Relaxed structures: SnO2

Hydrostatic pressure was applied to SnO2. The atoms and the lattice relaxed at each pressure.

SnO2 (Pa-3), relaxed in PBE (GPAW):
{"group": "Pa-3", "cell": {"a": 5.157}, "sites": [["O", "8c", 0.1609, 0.6609, 0.8391], ["Sn", "4a", 0, 0, 0]]}

SnO2 (Pa-3), at 2 GPa, relaxed in PBE (GPAW):
{"group": "Pa-3", "cell": {"a": 5.14}, "sites": [["O", "8c", 0.1606, 0.6606, 0.8394], ["Sn", "4a", 0, 0, 0]]}

SnO2 (Pa-3), at 4 GPa, relaxed in PBE (GPAW):
{"group": "Pa-3", "cell": {"a": 5.123}, "sites": [["O", "8c", 0.1603, 0.6603, 0.8397], ["Sn", "4a", 0, 0, 0]]}

SnO2 (Pa-3), at 6 GPa, relaxed in PBE (GPAW):
{"group": "Pa-3", "cell": {"a": 5.108}, "sites": [["O", "8c", 0.1599, 0.6599, 0.8401], ["Sn", "4a", 0, 0, 0]]}

SnO2 (Pa-3), at 8 GPa, relaxed in PBE (GPAW):
{"group": "Pa-3", "cell": {"a": 5.093}, "sites": [["O", "8c", 0.1596, 0.6596, 0.8404], ["Sn", "4a", 0, 0, 0]]}
